Crystal record: K2BiOF5 (I4mm)

This crystal was modelled from Cs2SbOF5 (I4mm) by replacing Sb by Bi, then replacing Cs by K.

How was it computed?
Our DFT code relaxed the cell in HSE06, with our DFT code's soft PAW datasets, plane waves to 420 eV, Gaussian smearing of 0.02 eV, and energies, forces and stresses corrected to twice the k-points along each axis by r2SCAN's change. A copy was also relaxed with r2SCAN (our DFT code) and the machine-learned potential SevenNet-0.

Computing times, on virtual CPUs of a shared Intel Xeon server
Method | k-points | One run
HSE06 (our DFT code) | 4×4×4 | 71 s on 2 CPUs
r2SCAN (our DFT code) | 6×6×6 | 1.7 min on 1 CPU
r2SCAN (our DFT code, second run) | 6×6×6 | 47 s on 1 CPU
PBE0 (our DFT code) | 3×3×3 | 76 s on 1 CPU
SevenNet-0 | n/a | under 1 s on 1 CPU
One run is the wall time to compute the 9-atom cell from scratch, at fixed geometry with those k-points, plus any analysis of its bands, orbitals and charges, which differs between methods. Semilocal runs correct the energies, forces and stresses of HSE06 (our DFT code) and PBE0 (our DFT code) for a coarse k-mesh, and a single run's time leaves them out.

A machine-learned potential finds that this structure, once disturbed, distorts and gains at least 26 meV per atom. Spin-orbit coupling is left out of the properties listed below, though the crystal holds Bi.

Where are the atoms?
The crystal is tetragonal (I4mm). Its primitive cell in extended XYZ format, in Å:
9
Lattice="-3.0167 3.0167 4.9049 3.0167 -3.0167 4.9049 3.0167 3.0167 -4.9049" pbc="T T T"
O 0 0 0.477
F 0 0 4.455
F 1.429 1.429 2.742
F -1.429 1.429 2.742
F 1.588 1.588 -2.163
F 1.429 -1.429 2.742
Bi 0 0 2.402
K 3.017 0 4.588
K 0 3.017 4.588

What does the calculation predict?
Method | Band gap (eV) | Formation energy (eV/atom) | Volume per atom (Å³) | Harmonic-mean electron mass (m_e)
HSE06 | 3.97 | −2.156 | 19.84 | n/a
r2SCAN | 2.48 | −2.295 | 18.25 | 0.986
SevenNet-0 | n/a | −2.110 | 19.72 | n/a

In HSE06 the gap is direct. Local-orbital LDA in the program CP2K disagrees on the volume per atom, giving 16.78 Å³.

What is known of its stability?
At 0 K, HSE06 finds it unstable, with imaginary vibration at the zone centre (down to 51i cm⁻¹).